Computed properties of RhPtNi2 (I-4m2)

The starting structure is a calculated one from the Alexandria database (agm003183490).

The geometry is from r2SCAN (VASP, 450 eV cutoff) under symmetry constraints. Single-point runs followed with PBEsol+SOC (VASP). Values from PBEsol (VASP) follow a separate relaxation.

Computing times, on virtual CPUs of a shared Intel Xeon server
Method | k-points | One run
r2SCAN (VASP) | 13×13×13 | not given
PBEsol (VASP) | 13×13×13 | not given
PBEsol+SOC (VASP) | 13×13×13 | not given
TASK (VASP) | 13×13×13 | not given
PBEsol+DMFT (w2dynamics) | 10×10×10 | 13 min on 8 CPUs
One run is the wall time to compute the 4-atom cell from scratch, at fixed geometry with those k-points, plus any analysis of its bands, orbitals and charges, which differs between methods. DMFT's k-points and times are for primitive cells, which can have fewer atoms, and one run covers its bands and all the iterations of its loop.

r2SCAN tends to overstate a metal's moments. The density of states is a broadened average over interpolated bands, and can be 20% or more from the value at the Fermi level itself. Bulk RhPtNi2 was computed with parallel spins. At its relaxed geometry under PBEsol, one antiparallel start ends within 15 meV per magnetic atom, so the true order is left open. That test may not hold for r2SCAN, which finds much larger moments.

data_RhPtNi2
_symmetry_space_group_name_H-M 'I-4m2'
_symmetry_Int_Tables_number 119
_cell_length_a 3.679
_cell_length_b 3.679
_cell_length_c 7.569
_cell_angle_alpha 90
_cell_angle_beta 90
_cell_angle_gamma 90
loop_
_atom_site_label
_atom_site_fract_x
_atom_site_fract_y
_atom_site_fract_z
Ni1 0 0 0
Ni2 0.5 0 0.25
Rh1 0 0 0.5
Pt1 0 0.5 0.25

Property | r2SCAN | PBEsol | PBEsol+SOC
Formation energy (eV/atom) | −0.062 | −0.023 | n/a
Spin moment per atom (μB) | 0.76 | 0.35 | 0.37
Volume per atom (Å³) | 12.81 | 12.42 | n/a
Density of states at E_F (states/eV per atom) | 0.93 | 1.75 | 1.74
Highest phonon at Γ (cm⁻¹) | n/a | 252 | n/a

It has no band gap in r2SCAN, and the states at the Fermi level are mainly Ni d and Rh d. Dynamical mean-field theory (PBEsol+DMFT in w2dynamics; U = 8.5 eV and J = 0.93 eV on Ni d; U = 4.5 eV and J = 0.67 eV on Rh d) describes the paramagnet at 600 K. Such results depend on U and J. The paramagnet is a Fermi liquid. It has a mass enhancement of 1.6 and no large unscreened d moment.

At 0 K, PBEsol finds no imaginary vibration at the zone centre.